Hexagonal LuAgPb from first principles

LuAgPb was modelled from LuCuPb (P63mc) by replacing Cu by Ag.

We optimised the atoms and lattice with plane-wave r2SCAN in VASP, keeping the symmetry. For comparison we relaxed it with PBEsol (GPAW) and the machine-learned potential PET-OMat-S.

Computing times, on virtual CPUs of a shared Intel Xeon server
Method | k-points | One run
r2SCAN (VASP) | 10×10×5 | not given
r2SCAN (GPAW) | 10×10×5 | 4.5 min on 8 CPUs
PBEsol (GPAW) | 10×10×5 | 3.1 min on 6 CPUs
TPSS (VASP) | 10×10×5 | not given
r2SCAN-L (VASP) | 10×10×5 | not given
HSE06 (VASP) | 10×10×6 | not given
PET-OMat-S | n/a | under 1 s on 1 CPU
One run is the wall time to compute the 6-atom cell from scratch, at fixed geometry with those k-points, plus any analysis of its bands, orbitals and charges, which differs between methods. HSE06 (VASP) takes its exact exchange from every second k-point along each axis.

The density of states is a broadened average over interpolated bands, and can be 20% or more from the value at the Fermi level itself.

Method | Formation energy (eV/atom) | Volume per atom (Å³) | Bulk modulus (GPa) | Density of states at E_F (states/eV per atom)
r2SCAN | −0.400 | 23.97 | n/a | 0.14
PBEsol | −0.369 | 23.08 | n/a | 0.17
PET-OMat-S | −0.315 | 24.40 | 63 | n/a

It has no band gap in r2SCAN. It has none in HSE06 either.

At 0 K, PET-OMat-S finds no imaginary vibration in a supercell of 48 atoms.

Hexagonal, P63mc (No. 186), with a = 4.733 Å, c = 7.413 Å
Ag 2b (1/3, 2/3, 0.168)
Lu 2a (0, 0, 0.492)
Pb 2b (2/3, 1/3, 0.271)